Relaxed structures: MgGeAl2In2S8

In MgGeAl2In2S8, every S atom was replaced by O, Se or Te. Each began in the structure of MgGeAl2In2S8, and the atoms and the lattice relaxed within its symmetry.

MgGeAl2In2S8 (Cm), relaxed in r2SCAN (VASP):
{"group": "Cm", "cell": {"a": 12.732, "b": 7.488, "c": 7.446, "beta": 124.28}, "sites": [["Al", "2a", 0.1275, 0.5, 0.8945], ["Al", "2a", 0.2399, 0, 0.7634], ["Ge", "2a", 0.1224, 0.5, 0.3713], ["In", "4b", 0.3706, 0.254, 0.3771], ["Mg", "2a", 0.0002, 0, 0.9963], ["S", "2a", 0.3568, 0.5, 0.1174], ["S", "2a", 0.363, 0.5, 0.6059], ["S", "2a", 0.3656, 0, 0.1305], ["S", "2a", 0.3806, 0, 0.6416], ["S", "4b", 0.1222, 0.2573, 0.6496], ["S", "4b", 0.1238, 0.2748, 0.1182]]}

MgGeAl2In2S8 (Cm), relaxed in PBEsol (VASP):
{"group": "Cm", "cell": {"a": 12.634, "b": 7.47, "c": 7.405, "beta": 124.07}, "sites": [["Al", "2a", 0.1263, 0.5, 0.8929], ["Al", "2a", 0.2403, 0, 0.7636], ["Ge", "2a", 0.1219, 0.5, 0.3743], ["In", "4b", 0.3699, 0.2545, 0.376], ["Mg", "2a", 0.0015, 0, 0.9963], ["S", "2a", 0.3563, 0.5, 0.1163], ["S", "2a", 0.3626, 0.5, 0.6057], ["S", "2a", 0.3674, 0, 0.1325], ["S", "2a", 0.3818, 0, 0.642], ["S", "4b", 0.1224, 0.2593, 0.6486], ["S", "4b", 0.1233, 0.2758, 0.119]]}

MgGeAl2In2O8 (Cm), relaxed in PBEsol (VASP):
{"group": "Cm", "cell": {"a": 9.807, "b": 6.308, "c": 6.069, "beta": 121.58}, "sites": [["Al", "2a", 0.1305, 0.5, 0.8892], ["Al", "2a", 0.2478, 0, 0.7715], ["Ge", "2a", 0.1205, 0.5, 0.3596], ["In", "4b", 0.3869, 0.2473, 0.3712], ["Mg", "2a", 0.0211, 0, 0.9769], ["O", "2a", 0.2948, 0, 0.095], ["O", "2a", 0.3476, 0.5, 0.5785], ["O", "2a", 0.3627, 0.5, 0.1047], ["O", "2a", 0.3891, 0, 0.6597], ["O", "4b", 0.1194, 0.2978, 0.126], ["O", "4b", 0.1312, 0.2413, 0.6906]]}

MgGeAl2In2Se8 (Cm), relaxed in PBEsol (VASP):
{"group": "Cm", "cell": {"a": 13.312, "b": 7.853, "c": 7.786, "beta": 124.02}, "sites": [["Al", "2a", 0.1256, 0.5, 0.8923], ["Al", "2a", 0.24, 0, 0.7642], ["Ge", "2a", 0.1223, 0.5, 0.3749], ["In", "4b", 0.3691, 0.2545, 0.3761], ["Mg", "2a", 0.0006, 0, 0.9969], ["Se", "2a", 0.3565, 0.5, 0.1181], ["Se", "2a", 0.3623, 0.5, 0.6065], ["Se", "2a", 0.3717, 0, 0.1365], ["Se", "2a", 0.3821, 0, 0.6407], ["Se", "4b", 0.1216, 0.2627, 0.6434], ["Se", "4b", 0.1234, 0.2743, 0.1207]]}

MgGeAl2In2Te8 (Cm), relaxed in PBEsol (VASP):
{"group": "Cm", "cell": {"a": 14.408, "b": 8.465, "c": 8.388, "beta": 123.85}, "sites": [["Al", "2a", 0.1245, 0.5, 0.8905], ["Al", "2a", 0.2418, 0, 0.7632], ["Ge", "2a", 0.1234, 0.5, 0.3765], ["In", "4b", 0.3681, 0.2543, 0.3754], ["Mg", "2a", 0.499, 0.5, 0.9982], ["Te", "2a", 0.3557, 0.5, 0.1191], ["Te", "2a", 0.3603, 0.5, 0.6067], ["Te", "2a", 0.3773, 0, 0.141], ["Te", "2a", 0.3831, 0, 0.6397], ["Te", "4b", 0.1207, 0.2655, 0.6378], ["Te", "4b", 0.1234, 0.2731, 0.1247]]}

MgGeAl2In2Se8 (Cm), held on the lattice of MgGeAl2In2S8, relaxed in r2SCAN (VASP):
{"group": "Cm", "cell": {"a": 12.735, "b": 7.487, "c": 7.446, "beta": 124.27}, "sites": [["Al", "2a", 0.1246, 0.5, 0.8875], ["Al", "2a", 0.2414, 0, 0.7601], ["Ge", "2a", 0.1214, 0.5, 0.3761], ["In", "4b", 0.3695, 0.2553, 0.3767], ["Mg", "2a", 0.0041, 0, 0.0045], ["Se", "2a", 0.358, 0.5, 0.1137], ["Se", "2a", 0.3634, 0.5, 0.6176], ["Se", "2a", 0.3707, 0, 0.1323], ["Se", "2a", 0.3807, 0, 0.6412], ["Se", "4b", 0.1203, 0.2733, 0.1189], ["Se", "4b", 0.1227, 0.2615, 0.6432]]}

MgGeAl2In2Se8 (Cm), held on the lattice of MgGeAl2In2S8, relaxed in PBEsol (VASP):
{"group": "Cm", "cell": {"a": 12.634, "b": 7.47, "c": 7.405, "beta": 124.07}, "sites": [["Al", "2a", 0.1298, 0.5, 0.887], ["Al", "2a", 0.2462, 0, 0.7592], ["Ge", "2a", 0.1117, 0.5, 0.3701], ["In", "4b", 0.369, 0.2618, 0.3802], ["Mg", "2a", 0.0128, 0, 0.0032], ["Se", "2a", 0.3552, 0.5, 0.6195], ["Se", "2a", 0.3634, 0, 0.1335], ["Se", "2a", 0.3637, 0.5, 0.1148], ["Se", "2a", 0.3853, 0, 0.6411], ["Se", "4b", 0.1187, 0.2798, 0.1185], ["Se", "4b", 0.1228, 0.2597, 0.6424]]}
